Relaxed structures: Fe3Al3S4O4

In Fe3Al3S4O4, every S atom was replaced by Se or Te. Each began in the structure of Fe3Al3S4O4, and the atoms and the lattice relaxed within its symmetry.

Fe3Al3Se4O4 (R3m), held on the lattice of Fe3Al3S4O4, spin-polarized, relaxed in PBE (GPAW):
{"group": "R3m", "cell": {"a": 6.236, "c": 16.713}, "sites": [["Al", "3a", 0, 0, 0.1409], ["Al", "3a", 0, 0, 0.5296], ["Al", "3a", 0, 0, 0.7868], ["Fe", "9b", 0.1916, 0.3832, 0.9472], ["O", "3a", 0, 0, 0.8893], ["O", "9b", 0.0142, 0.5071, 0.8627], ["Se", "3a", 0, 0, 0.3839], ["Se", "9b", 0.1684, 0.3368, 0.6966]]}
